Relaxed structures from a DFT study of B on C's site in C (Fd-3m); neutral

They can include metastable forms, forms that only their symmetry keeps from distorting, and reference structures, such as a clean host or a free molecule. Many lattices were held, and may come from another functional.

A supercell with the defect (1 B and 63 C atoms, net moment 1 μB), relaxed in r2SCAN:
64
Lattice="0 0 7.1222 0 -7.1222 0 7.1222 0 0" pbc="T T T"
B 0.463 -6.677 0.445
C 4.009 -6.677 0.445
C 2.234 -4.892 0.438
C 0.447 -3.116 0.445
C 4.009 -3.116 0.445
C 5.787 -1.338 0.439
C 5.787 -4.895 0.451
C 2.234 -1.341 0.452
C 3.111 -5.789 1.334
C 1.333 -4.008 1.333
C 4.889 -4.001 1.335
C 3.117 -2.23 1.334
C 6.677 -2.225 1.334
C 4.894 -0.444 1.334
C 6.644 -5.763 1.359
C 1.351 -0.468 1.359
C 2.234 -6.685 2.231
C 5.787 -6.671 2.228
C 0.444 -4.896 2.226
C 4.008 -4.898 2.225
C 2.228 -3.117 2.225
C 5.79 -3.116 2.224
C 0.457 -1.341 2.231
C 4.01 -1.335 2.225
C 1.333 -5.789 3.114
C 4.889 -5.788 3.121
C 3.112 -4.007 3.115
C 6.674 -4.003 3.12
C 1.331 -2.231 3.121
C 4.895 -2.225 3.115
C 3.117 -0.444 3.12
C 6.677 -0.444 3.115
C 0.447 -6.677 4.006
C 4.009 -6.677 4.006
C 2.228 -4.897 4.005
C 5.79 -4.898 4.007
C 0.45 -3.116 4.006
C 4.009 -3.116 4.006
C 2.228 -1.335 4.007
C 5.79 -1.334 4.006
C 3.117 -5.788 4.893
C 6.677 -5.788 4.898
C 1.331 -4.002 4.892
C 4.895 -4.007 4.897
C 3.112 -2.225 4.897
C 6.674 -2.23 4.893
C 1.333 -0.443 4.899
C 4.889 -0.445 4.891
C 2.234 -6.67 5.782
C 5.787 -6.683 5.784
C 0.457 -4.891 5.781
C 4.01 -4.897 5.787
C 2.228 -3.115 5.787
C 5.79 -3.117 5.788
C 0.444 -1.336 5.786
C 4.008 -1.335 5.788
C 1.351 -5.764 6.654
C 4.894 -5.788 6.678
C 3.117 -4.002 6.678
C 6.677 -4.008 6.678
C 1.333 -2.224 6.679
C 4.889 -2.231 6.678
C 6.644 -0.469 6.653
C 3.111 -0.444 6.679

A supercell with the defect (1 B and 215 C atoms, net moment 1 μB), relaxed in r2SCAN:
216
Lattice="0 0 10.6834 0 -10.6834 0 10.6834 0 0" pbc="T T T"
C 4.005 -10.238 0.445
C 7.57 -10.237 0.446
C 2.23 -8.451 0.44
C 5.787 -8.458 0.446
C 0.446 -6.677 0.446
C 4.009 -6.674 0.446
C 7.565 -6.673 0.447
C 2.226 -4.896 0.445
C 5.788 -4.896 0.447
C 9.349 -4.896 0.446
C 0.446 -3.114 0.446
C 4.01 -3.119 0.447
C 7.567 -3.117 0.446
C 5.788 -1.335 0.446
C 9.349 -1.336 0.442
B 0.452 -10.228 0.456
C 9.344 -8.45 0.456
C 2.231 -1.34 0.455
C 3.111 -9.351 1.332
C 6.677 -9.348 1.335
C 1.333 -7.571 1.333
C 4.895 -7.568 1.334
C 8.451 -7.562 1.333
C 3.116 -5.788 1.334
C 6.675 -5.786 1.334
C 10.238 -5.788 1.335
C 1.335 -4.008 1.335
C 4.898 -4.008 1.334
C 8.457 -4.007 1.335
C 3.121 -2.234 1.333
C 6.677 -2.226 1.335
C 10.239 -2.227 1.334
C 4.895 -0.446 1.335
C 8.459 -0.444 1.334
C 10.214 -9.329 1.355
C 1.353 -0.475 1.354
C 2.23 -10.243 2.232
C 5.787 -10.238 2.226
C 9.344 -10.228 2.234
C 4.006 -8.458 2.226
C 7.566 -8.456 2.227
C 0.438 -8.45 2.233
C 2.225 -6.677 2.226
C 5.787 -6.676 2.227
C 9.347 -6.675 2.227
C 0.446 -4.896 2.226
C 4.007 -4.896 2.227
C 7.568 -4.896 2.227
C 2.227 -3.117 2.227
C 5.788 -3.116 2.227
C 9.35 -3.115 2.226
C 0.456 -1.341 2.234
C 4.008 -1.336 2.227
C 7.57 -1.334 2.225
C 1.333 -9.35 3.113
C 4.895 -9.349 3.115
C 8.451 -9.35 3.122
C 3.114 -7.57 3.114
C 6.676 -7.568 3.116
C 10.239 -7.562 3.121
C 1.335 -5.788 3.116
C 4.896 -5.788 3.115
C 8.457 -5.786 3.116
C 3.116 -4.009 3.116
C 6.677 -4.006 3.115
C 10.238 -4.007 3.116
C 1.333 -2.234 3.122
C 4.897 -2.227 3.116
C 8.459 -2.225 3.114
C 3.119 -0.446 3.12
C 6.677 -0.445 3.116
C 10.239 -0.445 3.114
C 0.446 -10.238 4.007
C 4.009 -10.238 4.01
C 7.565 -10.236 4.01
C 2.225 -8.458 4.007
C 5.787 -8.457 4.007
C 9.347 -8.456 4.009
C 0.444 -6.673 4.01
C 4.006 -6.677 4.007
C 7.568 -6.677 4.007
C 2.227 -4.897 4.007
C 5.787 -4.896 4.007
C 9.348 -4.896 4.007
C 0.447 -3.12 4.011
C 4.007 -3.115 4.007
C 7.569 -3.115 4.007
C 2.227 -1.336 4.009
C 5.788 -1.335 4.007
C 9.35 -1.334 4.007
C 3.116 -9.349 4.895
C 6.675 -9.349 4.897
C 10.238 -9.348 4.896
C 1.335 -7.567 4.896
C 4.896 -7.568 4.895
C 8.457 -7.567 4.897
C 3.116 -5.788 4.895
C 6.676 -5.788 4.896
C 10.238 -5.785 4.898
C 1.335 -4.009 4.898
C 4.896 -4.007 4.896
C 8.457 -4.006 4.896
C 3.116 -2.227 4.897
C 6.677 -2.226 4.895
C 10.238 -2.227 4.896
C 1.335 -0.446 4.896
C 4.897 -0.446 4.897
C 8.457 -0.445 4.896
C 2.226 -10.238 5.787
C 5.788 -10.237 5.788
C 9.349 -10.238 5.787
C 0.446 -8.457 5.787
C 4.007 -8.457 5.787
C 7.568 -8.457 5.788
C 2.227 -6.676 5.787
C 5.787 -6.676 5.788
C 9.348 -6.676 5.787
C 0.446 -4.896 5.787
C 4.007 -4.896 5.788
C 7.568 -4.896 5.788
C 2.226 -3.116 5.788
C 5.788 -3.115 5.788
C 9.348 -3.116 5.787
C 0.446 -1.335 5.788
C 4.007 -1.335 5.788
C 7.568 -1.334 5.787
C 1.335 -9.348 6.675
C 4.898 -9.349 6.675
C 8.457 -9.348 6.676
C 3.116 -7.567 6.675
C 6.677 -7.568 6.677
C 10.238 -7.567 6.676
C 1.335 -5.785 6.675
C 4.896 -5.788 6.676
C 8.457 -5.788 6.677
C 3.116 -4.006 6.677
C 6.676 -4.007 6.676
C 10.238 -4.008 6.675
C 1.335 -2.227 6.676
C 4.896 -2.226 6.677
C 8.456 -2.227 6.675
C 3.116 -0.446 6.676
C 6.675 -0.446 6.675
C 10.238 -0.446 6.676
C 0.446 -10.237 7.569
C 4.01 -10.237 7.565
C 7.567 -10.237 7.566
C 2.227 -8.456 7.566
C 5.788 -8.457 7.568
C 9.35 -8.457 7.568
C 0.447 -6.673 7.564
C 4.007 -6.676 7.568
C 7.569 -6.677 7.569
C 2.226 -4.896 7.567
C 5.788 -4.896 7.568
C 9.348 -4.896 7.568
C 0.445 -3.119 7.565
C 4.006 -3.115 7.569
C 7.568 -3.115 7.569
C 2.225 -1.334 7.569
C 5.787 -1.334 7.568
C 9.349 -1.335 7.567
C 3.121 -9.35 8.45
C 1.333 -7.561 8.449
C 10.238 -2.234 8.449
C 6.677 -9.349 8.457
C 10.239 -9.349 8.456
C 4.897 -7.568 8.457
C 8.459 -7.569 8.458
C 3.116 -5.786 8.456
C 6.677 -5.788 8.457
C 10.238 -5.787 8.457
C 1.335 -4.007 8.457
C 4.896 -4.006 8.457
C 8.456 -4.009 8.456
C 3.115 -2.225 8.458
C 6.676 -2.227 8.456
C 1.334 -0.445 8.456
C 4.896 -0.445 8.457
C 8.452 -0.447 8.45
C 2.231 -10.228 9.343
C 5.788 -10.238 9.349
C 9.349 -10.242 9.348
C 4.008 -8.457 9.348
C 7.57 -8.458 9.35
C 0.456 -8.449 9.343
C 2.227 -6.675 9.347
C 5.788 -6.677 9.349
C 9.35 -6.677 9.349
C 0.446 -4.896 9.348
C 4.007 -4.896 9.348
C 7.568 -4.896 9.349
C 2.225 -3.115 9.349
C 5.787 -3.115 9.349
C 9.349 -3.116 9.348
C 0.439 -1.338 9.346
C 4.005 -1.334 9.35
C 7.568 -1.334 9.349
C 1.353 -9.329 10.208
C 4.895 -9.348 10.238
C 8.459 -9.349 10.239
C 3.119 -7.564 10.237
C 6.677 -7.568 10.238
C 10.239 -7.57 10.238
C 1.335 -5.788 10.237
C 4.897 -5.786 10.237
C 8.457 -5.788 10.238
C 3.116 -4.007 10.238
C 6.675 -4.008 10.237
C 10.238 -4.008 10.238
C 1.334 -2.227 10.238
C 4.896 -2.226 10.238
C 8.452 -2.233 10.237
C 10.213 -0.475 10.208
C 3.113 -0.445 10.238
C 6.677 -0.445 10.238

A supercell with the defect (1 B and 63 C atoms, net moment 1 μB), relaxed in HSE06 with r2SCAN's correction to the forces for the k-mesh:
64
Lattice="0 0 7.0868 0 -7.0868 0 7.0868 0 0" pbc="T T T"
B 0.463 -6.641 0.446
C 3.989 -6.645 0.442
C 2.224 -4.868 0.436
C 5.758 -4.87 0.447
C 0.446 -3.101 0.442
C 3.99 -3.101 0.442
C 2.224 -1.335 0.449
C 5.76 -1.331 0.438
C 3.095 -5.759 1.328
C 1.326 -3.988 1.328
C 4.864 -3.98 1.329
C 3.102 -2.218 1.329
C 6.644 -2.213 1.329
C 4.869 -0.441 1.329
C 6.608 -5.732 1.355
C 1.345 -0.469 1.353
C 2.224 -6.651 2.219
C 5.758 -6.639 2.217
C 0.443 -4.872 2.215
C 3.989 -4.874 2.213
C 2.217 -3.103 2.213
C 5.762 -3.101 2.213
C 0.455 -1.336 2.22
C 3.99 -1.329 2.213
C 1.326 -5.759 3.099
C 4.864 -5.757 3.107
C 3.096 -3.986 3.1
C 6.641 -3.981 3.105
C 1.324 -2.219 3.106
C 4.87 -2.213 3.1
C 3.101 -0.441 3.105
C 6.643 -0.441 3.1
C 0.446 -6.645 3.985
C 3.99 -6.644 3.986
C 2.217 -4.873 3.984
C 5.762 -4.874 3.986
C 0.449 -3.101 3.985
C 3.99 -3.101 3.985
C 2.217 -1.33 3.986
C 5.762 -1.328 3.985
C 3.102 -5.758 4.869
C 6.643 -5.758 4.874
C 1.324 -3.98 4.868
C 4.87 -3.986 4.874
C 3.096 -2.213 4.874
C 6.64 -2.218 4.869
C 1.326 -0.44 4.875
C 4.864 -0.442 4.868
C 2.224 -6.638 5.751
C 5.76 -6.648 5.756
C 0.455 -4.867 5.751
C 3.99 -4.874 5.757
C 2.217 -3.1 5.757
C 5.762 -3.102 5.758
C 0.444 -1.33 5.756
C 3.989 -1.329 5.758
C 4.869 -5.758 6.646
C 1.345 -5.733 6.618
C 3.101 -3.982 6.645
C 6.643 -3.987 6.646
C 1.326 -2.212 6.647
C 4.864 -2.219 6.645
C 6.607 -0.47 6.616
C 3.095 -0.44 6.646

A supercell with the defect (1 B and 63 C atoms, net moment 1 μB), relaxed in PBEsol with r2SCAN's correction to the forces for the k-mesh:
64
Lattice="0 0 7.1099 0 -7.1099 0 7.1099 0 0" pbc="T T T"
B 0.462 -6.668 0.442
C 4.003 -6.666 0.443
C 2.231 -4.884 0.436
C 5.778 -4.887 0.449
C 0.448 -3.112 0.443
C 4.003 -3.112 0.443
C 5.778 -1.337 0.437
C 2.231 -1.339 0.45
C 3.105 -5.777 1.332
C 1.33 -4.001 1.332
C 4.879 -3.993 1.334
C 3.111 -2.225 1.333
C 6.665 -2.22 1.333
C 4.885 -0.443 1.333
C 6.63 -5.75 1.36
C 1.35 -0.467 1.359
C 2.231 -6.674 2.226
C 5.778 -6.661 2.223
C 0.445 -4.888 2.222
C 4.002 -4.89 2.22
C 2.225 -3.113 2.22
C 5.782 -3.111 2.219
C 0.457 -1.34 2.227
C 4.004 -1.334 2.22
C 1.33 -5.778 3.109
C 4.879 -5.776 3.117
C 3.106 -3.999 3.111
C 6.662 -3.995 3.115
C 1.328 -2.226 3.117
C 4.886 -2.22 3.111
C 3.111 -0.442 3.116
C 6.665 -0.443 3.11
C 0.448 -6.666 3.998
C 4.003 -6.667 3.998
C 2.225 -4.889 3.997
C 5.782 -4.89 3.999
C 0.451 -3.112 3.998
C 4.003 -3.112 3.998
C 2.225 -1.334 4
C 5.781 -1.333 3.998
C 3.111 -5.777 4.885
C 6.665 -5.777 4.89
C 1.328 -3.993 4.884
C 4.886 -3.999 4.89
C 3.106 -2.22 4.89
C 6.662 -2.225 4.885
C 1.33 -0.442 4.891
C 4.88 -0.442 4.884
C 2.231 -6.66 5.771
C 5.778 -6.672 5.773
C 0.457 -4.883 5.77
C 4.004 -4.889 5.776
C 2.225 -3.11 5.776
C 5.781 -3.112 5.777
C 0.445 -1.335 5.775
C 4.002 -1.333 5.777
C 1.35 -5.751 6.643
C 6.63 -0.468 6.642
C 4.885 -5.777 6.667
C 3.111 -3.994 6.668
C 6.665 -4 6.667
C 1.33 -2.219 6.668
C 4.88 -2.226 6.668
C 3.105 -0.442 6.668
